Relaxed structures: InSe

In InSe, one In atom in 16 (site 1 of 2) was replaced by Sc or Zr. All runs used one cell of 32 atoms, in which the atoms and the lattice relaxed.

InSe (P-6m2), relaxed in vdW-DF3-opt1 (Quantum ESPRESSO):
{"group": "P-6m2", "cell": {"a": 4.024, "c": 16.605}, "sites": [["In", "2g", 0, 0, 0.0837], ["In", "2h", "1/3", "2/3", 0.4163], ["Se", "2g", 0, 0, 0.339], ["Se", "2i", "2/3", "1/3", 0.1611]]}

Sc substituting for In (site 1 of 2) in InSe (P-6m2), 1 in 16, relaxed in r2SCAN+D3(BJ) (our DFT code):
{"group": "P3m1", "cell": {"a": 8.073, "c": 16.753}, "sites": [["In", "1a", 0, 0, 0.9379], ["In", "1c", "2/3", "1/3", 0.4153], ["In", "1c", "2/3", "1/3", 0.5815], ["In", "3d", 0.0053, 0.5027, 0.0771], ["In", "3d", 0.1664, 0.3328, 0.5821], ["In", "3d", 0.1673, 0.3346, 0.4158], ["In", "3d", 0.502, 0.004, 0.911], ["Sc", "1a", 0, 0, 0.1178], ["Se", "1a", 0, 0, 0.3403], ["Se", "1a", 0, 0, 0.6568], ["Se", "1b", "1/3", "2/3", 0.1564], ["Se", "1b", "1/3", "2/3", 0.8398], ["Se", "3d", 0.0003, 0.5002, 0.3406], ["Se", "3d", 0.3204, 0.1602, 0.8437], ["Se", "3d", 0.3508, 0.1754, 0.158], ["Se", "3d", 0.5002, 0.0005, 0.6565]]}

Sc substituting for In (site 1 of 2) in InSe (P-6m2), 1 in 16, relaxed in rVV10 (our DFT code) (doubtful: this method may have relaxed the cell to another structure than the given one):
{"group": "P3m1", "cell": {"a": 8.315, "c": 16.328}, "sites": [["In", "1a", 0, 0, 0.9535], ["In", "1c", "2/3", "1/3", 0.4103], ["In", "1c", "2/3", "1/3", 0.5834], ["In", "3d", 0.0095, 0.5047, 0.0772], ["In", "3d", 0.1654, 0.3308, 0.5846], ["In", "3d", 0.169, 0.338, 0.4106], ["In", "3d", 0.5024, 0.0047, 0.9042], ["Sc", "1a", 0, 0, 0.1489], ["Se", "1a", 0, 0, 0.332], ["Se", "1a", 0, 0, 0.6626], ["Se", "1b", "1/3", "2/3", 0.1615], ["Se", "1b", "1/3", "2/3", 0.8321], ["Se", "3d", 0.3116, 0.1558, 0.8422], ["Se", "3d", 0.3557, 0.1779, 0.1601], ["Se", "3d", 0.5, 0, 0.3332], ["Se", "3d", 0.5003, 0.0005, 0.6599]]}

Sc substituting for In (site 1 of 2) in InSe (P-6m2), 1 in 16, relaxed in vdW-DF3-opt1 (Quantum ESPRESSO) (doubtful: this method may have relaxed the cell to another structure than the given one):
{"group": "P3m1", "cell": {"a": 8.143, "c": 16.138}, "sites": [["In", "1a", 0, 0, 0.9534], ["In", "1c", "2/3", "1/3", 0.4106], ["In", "1c", "2/3", "1/3", 0.5824], ["In", "3d", 0.0096, 0.5048, 0.0771], ["In", "3d", 0.1653, 0.3307, 0.5835], ["In", "3d", 0.1687, 0.3373, 0.4107], ["In", "3d", 0.5019, 0.0039, 0.9055], ["Sc", "1a", 0, 0, 0.1476], ["Se", "1a", 0, 0, 0.3309], ["Se", "1a", 0, 0, 0.662], ["Se", "1b", "1/3", "2/3", 0.162], ["Se", "1b", "1/3", "2/3", 0.832], ["Se", "3d", 0.3107, 0.1553, 0.8428], ["Se", "3d", 0.3585, 0.1793, 0.1611], ["Se", "3d", 0.5, 0, 0.3329], ["Se", "3d", 0.5002, 0.0005, 0.6595]]}

Sc substituting for In (site 1 of 2) in InSe (P-6m2), 1 in 16, relaxed in r2SCAN+rVV10 (our DFT code):
{"group": "P3m1", "cell": {"a": 8.067, "c": 16.713}, "sites": [["In", "1a", 0, 0, 0.9381], ["In", "1c", "2/3", "1/3", 0.4151], ["In", "1c", "2/3", "1/3", 0.5816], ["In", "3d", 0.0054, 0.5027, 0.0771], ["In", "3d", 0.1664, 0.3328, 0.5823], ["In", "3d", 0.1673, 0.3347, 0.4156], ["In", "3d", 0.502, 0.004, 0.9106], ["Sc", "1a", 0, 0, 0.1187], ["Se", "1a", 0, 0, 0.3397], ["Se", "1a", 0, 0, 0.6575], ["Se", "1b", "1/3", "2/3", 0.1569], ["Se", "1b", "1/3", "2/3", 0.839], ["Se", "3d", 0.0004, 0.5002, 0.34], ["Se", "3d", 0.3199, 0.1599, 0.8431], ["Se", "3d", 0.3516, 0.1758, 0.1586], ["Se", "3d", 0.5003, 0.0006, 0.6571]]}

Sc substituting for In (site 1 of 2) in InSe (P-6m2), 1 in 16, relaxed in HSE06+D3(BJ) (our DFT code):
{"group": "P3m1", "cell": {"a": 8.015, "c": 16.11}, "sites": [["In", "1a", 0, 0, 0.9464], ["In", "1c", "2/3", "1/3", 0.4113], ["In", "1c", "2/3", "1/3", 0.5822], ["In", "3d", 0.008, 0.504, 0.0781], ["In", "3d", 0.1652, 0.3304, 0.5833], ["In", "3d", 0.1673, 0.3345, 0.4116], ["In", "3d", 0.5014, 0.0028, 0.9074], ["Sc", "1a", 0, 0, 0.1367], ["Se", "1a", 0, 0, 0.331], ["Se", "1a", 0, 0, 0.6618], ["Se", "1b", "1/3", "2/3", 0.1616], ["Se", "1b", "1/3", "2/3", 0.833], ["Se", "3d", 0.0007, 0.5004, 0.3347], ["Se", "3d", 0.314, 0.157, 0.8421], ["Se", "3d", 0.3591, 0.1796, 0.1624], ["Se", "3d", 0.5002, 0.0004, 0.6591]]}

Zr substituting for In (site 1 of 2) in InSe (P-6m2), 1 in 16, spin-polarized, relaxed in r2SCAN+D3(BJ) (our DFT code):
{"group": "P3m1", "cell": {"a": 8.108, "c": 16.536}, "sites": [["In", "1a", 0, 0, 0.9482], ["In", "1c", "2/3", "1/3", 0.4131], ["In", "1c", "2/3", "1/3", 0.5809], ["In", "3d", 0.0091, 0.5046, 0.0765], ["In", "3d", 0.1653, 0.3306, 0.5812], ["In", "3d", 0.1664, 0.3328, 0.4122], ["In", "3d", 0.5009, 0.0019, 0.9087], ["Se", "1a", 0, 0, 0.3322], ["Se", "1a", 0, 0, 0.6576], ["Se", "1b", "1/3", "2/3", 0.159], ["Se", "1b", "1/3", "2/3", 0.836], ["Se", "3d", 0, 0.5, 0.6553], ["Se", "3d", 0.0003, 0.5002, 0.3381], ["Se", "3d", 0.3134, 0.1567, 0.8468], ["Se", "3d", 0.3577, 0.1789, 0.1614], ["Zr", "1a", 0, 0, 0.1325]]}

Zr substituting for In (site 1 of 2) in InSe (P-6m2), 1 in 16, spin-polarized, relaxed in rVV10 (our DFT code) (doubtful: this method may have relaxed the cell to another structure than the given one):
{"group": "P3m1", "cell": {"a": 8.305, "c": 16.4}, "sites": [["In", "1a", 0, 0, 0.9531], ["In", "1c", "2/3", "1/3", 0.4111], ["In", "1c", "2/3", "1/3", 0.583], ["In", "3d", 0.0126, 0.5063, 0.0764], ["In", "3d", 0.165, 0.3299, 0.5841], ["In", "3d", 0.1679, 0.3358, 0.4105], ["In", "3d", 0.5014, 0.0028, 0.9036], ["Se", "1a", 0, 0, 0.3291], ["Se", "1a", 0, 0, 0.6628], ["Se", "1b", "1/3", "2/3", 0.1631], ["Se", "1b", "1/3", "2/3", 0.83], ["Se", "3d", 0.3087, 0.1544, 0.8434], ["Se", "3d", 0.3571, 0.1785, 0.1631], ["Se", "3d", 0.5, 0.0001, 0.3338], ["Se", "3d", 0.5004, 0.0007, 0.6595], ["Zr", "1a", 0, 0, 0.1448]]}

Zr substituting for In (site 1 of 2) in InSe (P-6m2), 1 in 16, spin-polarized, relaxed in r2SCAN+rVV10 (our DFT code):
{"group": "P3m1", "cell": {"a": 8.102, "c": 16.496}, "sites": [["In", "1a", 0, 0, 0.9486], ["In", "1c", "2/3", "1/3", 0.4129], ["In", "1c", "2/3", "1/3", 0.5811], ["In", "3d", 0.0093, 0.5047, 0.0764], ["In", "3d", 0.1653, 0.3305, 0.5815], ["In", "3d", 0.1665, 0.3329, 0.4121], ["In", "3d", 0.501, 0.0019, 0.9082], ["Se", "1a", 0, 0, 0.3315], ["Se", "1a", 0, 0, 0.6583], ["Se", "1b", "1/3", "2/3", 0.1595], ["Se", "1b", "1/3", "2/3", 0.8351], ["Se", "3d", 0.0004, 0.5002, 0.3374], ["Se", "3d", 0.3128, 0.1564, 0.8462], ["Se", "3d", 0.3585, 0.1793, 0.1619], ["Se", "3d", 0.5, 0.0001, 0.6559], ["Zr", "1a", 0, 0, 0.1338]]}
